Relaxed structures: AuIn2SnBi

Films of AuIn2SnBi with (11-20) faces were cut to different thicknesses. Each has the bulk's composition, and bare surfaces. Indices refer to the conventional cell of the ordered crystal (P3m1). The in-plane lattice was held at the bulk's, and all atoms relaxed.

The (11-20) surface of AuIn2SnBi (P3m1), 4.5 Å film, relaxed in r2SCAN:
10
Lattice="7.6795 0 0 0 7.8544 0 0 0 15.2516" pbc="T T F"
In 1.139 5.071 5.929
Bi 0.765 1.581 6.009
In 4.299 5.216 7.227
Sn 6.764 7.041 7.207
Au 2.392 7.272 7.399
Au 2.392 3.345 7.853
In 4.299 1.289 8.025
Sn 6.764 3.114 8.044
Bi 0.765 5.508 9.243
In 1.139 1.144 9.323

The (11-20) surface of AuIn2SnBi (P3m1), 4.5 Å film, relaxed in PBEsol:
10
Lattice="7.6053 0 0 0 7.7939 0 0 0 15.2516" pbc="T T F"
Bi 0.826 1.568 5.991
In 1.081 5.005 5.96
In 4.257 5.166 7.254
Sn 6.7 7.044 7.26
Au 2.346 7.197 7.36
Au 2.346 3.3 7.892
In 4.257 1.269 7.997
Sn 6.7 3.147 7.991
In 1.081 1.108 9.291
Bi 0.826 5.465 9.261

The (11-20) surface of AuIn2SnBi (P3m1), 6.8 Å film, relaxed in r2SCAN:
15
Lattice="7.6795 0 0 0 7.8544 0 0 0 17.5032" pbc="T T F"
Bi 0.822 1.499 6.196
Sn 6.347 6.978 6.475
In 2.209 6.693 6.717
In 4.864 4.238 6.852
Au 2.138 3.966 7.033
Au 0.324 0.097 8.752
In 2.739 1.846 8.752
Sn 5.882 1.978 8.752
Bi 7.616 5.012 8.752
In 4.434 7.154 8.752
Au 2.138 3.966 10.471
In 4.864 4.238 10.651
In 2.209 6.693 10.786
Sn 6.347 6.978 11.028
Bi 0.822 1.499 11.308

The (11-20) surface of AuIn2SnBi (P3m1), 6.8 Å film, relaxed in PBEsol:
15
Lattice="7.6053 0 0 0 7.7939 0 0 0 17.5032" pbc="T T F"
Bi 0.693 1.567 6.259
Sn 6.306 6.93 6.481
In 2.171 6.661 6.669
In 4.815 4.249 6.972
Au 2.115 3.93 7.061
Au 0.4 0.01 8.752
In 2.757 1.801 8.752
Sn 5.94 1.898 8.752
Bi 7.568 4.914 8.752
In 4.374 7.053 8.752
Au 2.115 3.93 10.443
In 4.815 4.249 10.531
In 2.171 6.661 10.834
Sn 6.306 6.93 11.022
Bi 0.693 1.567 11.244

The (11-20) surface of AuIn2SnBi (P3m1), 9.0 Å film, relaxed in r2SCAN:
20
Lattice="7.6795 0 0 0 7.8544 0 0 0 19.7548" pbc="T T F"
In 1.811 6.399 5.784
Sn 6.336 6.614 5.928
In 4.637 4.372 6.693
Bi 0.342 1.45 6.84
Au 2.014 3.873 6.992
In 4.781 7.692 8.231
Au 1.982 7.641 8.444
Bi 7.625 5.423 8.452
Sn 6.017 2.64 8.83
In 2.853 2.334 9.133
In 2.853 6.261 10.621
Sn 6.017 6.567 10.925
Bi 7.625 1.496 11.303
Au 1.982 3.713 11.31
In 4.781 3.765 11.524
Au 2.014 7.8 12.763
Bi 0.342 5.377 12.914
In 4.637 0.445 13.062
Sn 6.336 2.687 13.827
In 1.811 2.472 13.97

The (11-20) surface of AuIn2SnBi (P3m1), 9.0 Å film, relaxed in PBEsol:
20
Lattice="7.6053 0 0 0 7.7939 0 0 0 19.7548" pbc="T T F"
In 2.156 6.501 6.127
Sn 6.682 6.384 6.177
Bi 0.222 1.478 6.758
In 4.526 4.469 6.794
Au 1.859 3.846 6.863
In 4.612 7.507 8.251
Au 1.714 7.73 8.631
Sn 5.798 2.561 8.742
Bi 0.077 5.151 8.863
In 2.777 2.435 9.043
In 2.777 6.332 10.711
Bi 0.077 1.254 10.892
Sn 5.798 6.458 11.013
Au 1.714 3.833 11.123
In 4.612 3.61 11.504
Au 1.859 7.743 12.892
In 4.526 0.572 12.96
Bi 0.222 5.375 12.997
Sn 6.682 2.487 13.578
In 2.156 2.604 13.628
